Crystal record: Ba4HgSnS6 (P-3m1)

Ba4HgSnS6 was modelled from Pb4CdSnTe6 (P-3m1; itself made from PbTe by substitution) by replacing Cd by Hg, then replacing Te by S, then replacing Pb by Ba.

PBE: plane-wave DFT (our DFT code), gave the structure
HSE06@PBE: hybrid DFT (GPAW), at the PBE geometry
PET-OMat-S: machine-learned potential, relaxed for itself

Computing times, on virtual CPUs of a shared Intel Xeon (Granite Rapids) server
Method | k-points | One run
PBE (our DFT code) | 8×8×2 | 34 s on 1 CPU
HSE06@PBE (GPAW) | 5×5×1 | not given
PET-OMat-S | n/a | under 1 s on 1 CPU
One run is the wall time to compute the 12-atom cell from scratch, at fixed geometry with those k-points, plus any analysis of its bands, orbitals and charges, which differs between methods.

A machine-learned potential finds that this structure, once disturbed, distorts and gains at least 60 meV per atom. Spin-orbit coupling is left out of the properties listed below, though the crystal holds Hg. The formation energy's elemental references include the S8 molecule.

Trigonal, P-3m1 (No. 164), with a = 4.431 Å, c = 20.962 Å
Hg 1a (0, 0, 0)
Sn 1b (0, 0, 1/2)
S 2d (1/3, 2/3, 0.4218), 2c (0, 0, 0.2429), 2d (2/3, 1/3, 0.0661)
Ba 2d (2/3, 1/3, 1/3), 2d (1/3, 2/3, 0.1523)

Ba has 6 S at 3.13 to 3.19 Å; Sn has 6 S at 3.04 Å; Hg has 6 S at 2.91 Å.

Property | Method and value
Band gap (eV) | PBE gives 0.91, HSE06@PBE gives 1.49
Formation energy (eV/atom) | PBE gives −1.444, PET-OMat-S gives −1.408
Volume per atom (Å³) | PBE gives 29.70, PET-OMat-S gives 30.00
Harmonic-mean electron mass (m_e) | PBE gives 0.741
Harmonic-mean hole mass (m_e) | PBE gives 5.71

In PBE the gap is indirect; the valence edge is mainly S p and Sn s; the conduction edge is mainly Hg s and S p.

At 0 K, PET-OMat-S finds it unstable against strain.